Relaxed structures: In5Ga3

In In5Ga3, every In atom was replaced by Sn or Tl. Each began in the structure of In5Ga3, and the atoms and the lattice relaxed within its symmetry.

Sn5Ga3 (C2/m), held on the lattice of In5Ga3, relaxed in PBEsol (VASP):
{"group": "C2/m", "cell": {"a": 10.586, "b": 6.622, "c": 6.34, "beta": 124.51}, "sites": [["Ga", "2c", 0, 0, 0.5], ["Ga", "4e", 0.25, 0.25, 0], ["Sn", "2a", 0, 0, 0], ["Sn", "2b", 0, 0.5, 0], ["Sn", "2d", 0, 0.5, 0.5], ["Sn", "4f", 0.25, 0.25, 0.5]]}
